Relaxed structures: MgCo4Ga3

In MgCo4Ga3, one Ga atom in 12 (8-fold site) was replaced by Si, Ge or In. All runs used one cell of 32 atoms, in which the atoms and the lattice relaxed.

MgCo4Ga3 (R-3m), relaxed in HSE06:
{"group": "R-3m", "cell": {"a": 4.047, "c": 19.792}, "sites": [["Co", "6c", 0, 0, 0.1276], ["Co", "6c", 0, 0, 0.378], ["Ga", "3b", 0, 0, 0.5], ["Ga", "6c", 0, 0, 0.2528], ["Mg", "3a", 0, 0, 0]]}

MgCo4Ga3 (R-3m), relaxed in HSE12:
{"group": "R-3m", "cell": {"a": 4.037, "c": 19.73}, "sites": [["Co", "6c", 0, 0, 0.1274], ["Co", "6c", 0, 0, 0.3778], ["Ga", "3b", 0, 0, 0.5], ["Ga", "6c", 0, 0, 0.2527], ["Mg", "3a", 0, 0, 0]]}

Si substituting for Ga (8-fold site) in MgCo4Ga3 (R-3m), 1 in 12, relaxed in r2SCAN:
{"group": "R-3m", "cell": {"a": 8.09, "c": 19.808}, "sites": [["Co", "6c", 0, 0, 0.1181], ["Co", "6c", 0, 0, 0.3715], ["Co", "18h", 0.0005, 0.5003, 0.8787], ["Co", "18h", 0.0084, 0.5042, 0.6289], ["Ga", "6c", 0, 0, 0.247], ["Ga", "9e", 0, 0.5, 0], ["Ga", "18h", 0.0019, 0.501, 0.2466], ["Mg", "3b", 0, 0, 0.5], ["Mg", "9d", 0, 0.5, 0.5], ["Si", "3a", 0, 0, 0]]}

Si substituting for Ga (8-fold site) in MgCo4Ga3 (R-3m), 1 in 12, relaxed in PBEsol:
{"group": "R-3m", "cell": {"a": 8.078, "c": 19.791}, "sites": [["Co", "6c", 0, 0, 0.1289], ["Co", "6c", 0, 0, 0.3822], ["Co", "18h", 0.0006, 0.5003, 0.379], ["Co", "18h", 0.0082, 0.5041, 0.1293], ["Ga", "6c", 0, 0, 0.2531], ["Ga", "9d", 0, 0.5, 0.5], ["Ga", "18h", 0.0019, 0.501, 0.7465], ["Mg", "3a", 0, 0, 0], ["Mg", "9e", 0, 0.5, 0], ["Si", "3b", 0, 0, 0.5]]}

Si substituting for Ga (8-fold site) in MgCo4Ga3 (R-3m), 1 in 12, relaxed in HSE06:
{"group": "R-3m", "cell": {"a": 8.074, "c": 19.728}, "sites": [["Co", "6c", 0, 0, 0.1184], ["Co", "6c", 0, 0, 0.3721], ["Co", "18h", 0.0003, 0.5001, 0.8781], ["Co", "18h", 0.0092, 0.5046, 0.6285], ["Ga", "6c", 0, 0, 0.2472], ["Ga", "9e", 0, 0.5, 0], ["Ga", "18h", 0.0023, 0.5012, 0.2468], ["Mg", "3b", 0, 0, 0.5], ["Mg", "9d", 0, 0.5, 0.5], ["Si", "3a", 0, 0, 0]]}

Si substituting for Ga (8-fold site) in MgCo4Ga3 (R-3m), 1 in 12, relaxed in HSE12:
{"group": "R-3m", "cell": {"a": 8.052, "c": 19.662}, "sites": [["Co", "6c", 0, 0, 0.1187], ["Co", "6c", 0, 0, 0.3724], ["Co", "18h", 0.0001, 0.5001, 0.8778], ["Co", "18h", 0.0091, 0.5046, 0.6283], ["Ga", "6c", 0, 0, 0.2473], ["Ga", "9e", 0, 0.5, 0], ["Ga", "18h", 0.0023, 0.5011, 0.2469], ["Mg", "3b", 0, 0, 0.5], ["Mg", "9d", 0, 0.5, 0.5], ["Si", "3a", 0, 0, 0]]}

Ge substituting for Ga (8-fold site) in MgCo4Ga3 (R-3m), 1 in 12, relaxed in r2SCAN:
{"group": "R-3m", "cell": {"a": 8.11, "c": 19.854}, "sites": [["Co", "6c", 0, 0, 0.1196], ["Co", "6c", 0, 0, 0.3715], ["Co", "18h", 0.0007, 0.5003, 0.8787], ["Co", "18h", 0.004, 0.502, 0.6286], ["Ga", "6c", 0, 0, 0.247], ["Ga", "9e", 0, 0.5, 0], ["Ga", "18h", 0.0031, 0.5015, 0.2462], ["Ge", "3a", 0, 0, 0], ["Mg", "3b", 0, 0, 0.5], ["Mg", "9d", 0, 0.5, 0.5]]}

Ge substituting for Ga (8-fold site) in MgCo4Ga3 (R-3m), 1 in 12, relaxed in PBEsol:
{"group": "R-3m", "cell": {"a": 8.097, "c": 19.834}, "sites": [["Co", "6c", 0, 0, 0.1193], ["Co", "6c", 0, 0, 0.3711], ["Co", "18h", 0.0008, 0.5004, 0.8791], ["Co", "18h", 0.0039, 0.5019, 0.629], ["Ga", "6c", 0, 0, 0.2469], ["Ga", "9e", 0, 0.5, 0], ["Ga", "18h", 0.0029, 0.5015, 0.2462], ["Ge", "3a", 0, 0, 0], ["Mg", "3b", 0, 0, 0.5], ["Mg", "9d", 0, 0.5, 0.5]]}

Ge substituting for Ga (8-fold site) in MgCo4Ga3 (R-3m), 1 in 12, relaxed in HSE06:
{"group": "R-3m", "cell": {"a": 8.094, "c": 19.776}, "sites": [["Co", "6c", 0, 0, 0.12], ["Co", "6c", 0, 0, 0.3722], ["Co", "18h", 0.0004, 0.5002, 0.8781], ["Co", "18h", 0.0046, 0.5023, 0.6281], ["Ga", "6c", 0, 0, 0.2472], ["Ga", "9e", 0, 0.5, 0], ["Ga", "18h", 0.0033, 0.5016, 0.2465], ["Ge", "3a", 0, 0, 0], ["Mg", "3b", 0, 0, 0.5], ["Mg", "9d", 0, 0.5, 0.5]]}

Ge substituting for Ga (8-fold site) in MgCo4Ga3 (R-3m), 1 in 12, relaxed in HSE12:
{"group": "R-3m", "cell": {"a": 8.072, "c": 19.711}, "sites": [["Co", "6c", 0, 0, 0.1203], ["Co", "6c", 0, 0, 0.3724], ["Co", "18h", 0.0003, 0.5001, 0.8778], ["Co", "18h", 0.0045, 0.5022, 0.6279], ["Ga", "6c", 0, 0, 0.2473], ["Ga", "9e", 0, 0.5, 0], ["Ga", "18h", 0.0032, 0.5016, 0.2466], ["Ge", "3a", 0, 0, 0], ["Mg", "3b", 0, 0, 0.5], ["Mg", "9d", 0, 0.5, 0.5]]}

In substituting for Ga (8-fold site) in MgCo4Ga3 (R-3m), 1 in 12, relaxed in r2SCAN:
{"group": "R-3m", "cell": {"a": 8.159, "c": 19.981}, "sites": [["Co", "6c", 0, 0, 0.1254], ["Co", "6c", 0, 0, 0.372], ["Co", "18h", 0.0003, 0.5002, 0.8787], ["Co", "18h", 0.0101, 0.505, 0.3726], ["Ga", "6c", 0, 0, 0.2471], ["Ga", "9e", 0, 0.5, 0], ["Ga", "18h", 0.0015, 0.5007, 0.2464], ["In", "3a", 0, 0, 0], ["Mg", "3b", 0, 0, 0.5], ["Mg", "9d", 0, 0.5, 0.5]]}

In substituting for Ga (8-fold site) in MgCo4Ga3 (R-3m), 1 in 12, relaxed in PBEsol:
{"group": "R-3m", "cell": {"a": 8.143, "c": 19.951}, "sites": [["Co", "6c", 0, 0, 0.1252], ["Co", "6c", 0, 0, 0.3717], ["Co", "18h", 0.0002, 0.5001, 0.879], ["Co", "18h", 0.0102, 0.5051, 0.3723], ["Ga", "6c", 0, 0, 0.2471], ["Ga", "9e", 0, 0.5, 0], ["Ga", "18h", 0.0013, 0.5007, 0.2464], ["In", "3a", 0, 0, 0], ["Mg", "3b", 0, 0, 0.5], ["Mg", "9d", 0, 0.5, 0.5]]}

In substituting for Ga (8-fold site) in MgCo4Ga3 (R-3m), 1 in 12, relaxed in HSE06:
{"group": "R-3m", "cell": {"a": 8.144, "c": 19.923}, "sites": [["Co", "6c", 0, 0, 0.1257], ["Co", "6c", 0, 0, 0.3725], ["Co", "18h", 0.0005, 0.5003, 0.8781], ["Co", "18h", 0.0094, 0.5047, 0.3732], ["Ga", "6c", 0, 0, 0.2473], ["Ga", "9e", 0, 0.5, 0], ["Ga", "18h", 0.0017, 0.5009, 0.2466], ["In", "3a", 0, 0, 0], ["Mg", "3b", 0, 0, 0.5], ["Mg", "9d", 0, 0.5, 0.5]]}

In substituting for Ga (8-fold site) in MgCo4Ga3 (R-3m), 1 in 12, relaxed in HSE12:
{"group": "R-3m", "cell": {"a": 8.123, "c": 19.864}, "sites": [["Co", "6c", 0, 0, 0.1258], ["Co", "6c", 0, 0, 0.3726], ["Co", "18h", 0.0006, 0.5003, 0.8779], ["Co", "18h", 0.0092, 0.5046, 0.3734], ["Ga", "6c", 0, 0, 0.2474], ["Ga", "9e", 0, 0.5, 0], ["Ga", "18h", 0.0018, 0.5009, 0.2467], ["In", "3a", 0, 0, 0], ["Mg", "3b", 0, 0, 0.5], ["Mg", "9d", 0, 0.5, 0.5]]}
